Relaxed structures: HfZrO4

One point defect at a time was put into HfZrO4: Hf-on-Zr antisite; Zr-on-Hf antisite. The perfect cell has 24 atoms. Its lattice was held, and the atoms relaxed.

A neutral Hf-on-Zr antisite in HfZrO4 (P21), 24-atom cell, relaxed in PBEsol (VASP):
24
Lattice="-5.0258 5.0461 0.0003 -5.0258 -5.0461 0.0003 5.0255 0 5.2316" pbc="T T T"
Hf -6.369 -1.268 0.173
Hf -1.351 -1.273 0.173
O -5.372 0.546 0.681
O -0.342 0.535 0.69
O -2.727 -2.519 1.218
O -2.707 2.521 1.207
O -7.731 0 1.384
O -2.714 -0.007 1.392
O -0.369 -1.963 1.912
O -5.384 -1.95 1.918
Zr -1.335 1.249 2.448
Zr -6.364 1.245 2.453
Hf -3.68 -1.271 2.792
Zr 1.341 -1.278 2.785
O -4.65 0.547 3.31
O 0.373 0.558 3.316
O -2.329 -2.52 3.841
O -2.319 2.519 3.855
O -2.318 -0.011 4.019
O 2.713 -0.003 4.029
O 0.333 -1.999 4.534
O 0.342 3.067 4.53
Hf -3.676 1.25 5.064
Hf 1.349 1.258 5.061

A neutral Zr-on-Hf antisite in HfZrO4 (P21), 24-atom cell, relaxed in PBEsol (VASP):
24
Lattice="-5.0258 5.0461 0.0003 -5.0258 -5.0461 0.0003 5.0255 0 5.2316" pbc="T T T"
Hf -6.374 -1.271 0.17
Zr -1.343 -1.279 0.162
O -5.369 0.545 0.686
O -0.339 0.556 0.694
O -2.725 -2.533 1.219
O -2.716 2.521 1.206
O -7.735 -0.004 1.374
O -2.716 0.004 1.384
O -0.374 -1.963 1.932
O -5.408 -1.944 1.929
Zr -6.366 1.238 2.448
Zr -1.339 1.246 2.445
Zr -3.679 -1.281 2.782
Zr 1.338 -1.276 2.781
O -4.657 0.557 3.321
O 0.374 0.568 3.313
O -2.33 2.512 3.843
O -2.31 -2.528 3.854
O -2.309 -0.007 4.019
O 2.708 -0.001 4.012
O 0.347 -1.98 4.55
O 0.357 3.053 4.544
Hf 1.354 1.248 5.062
Hf -3.674 1.252 5.057
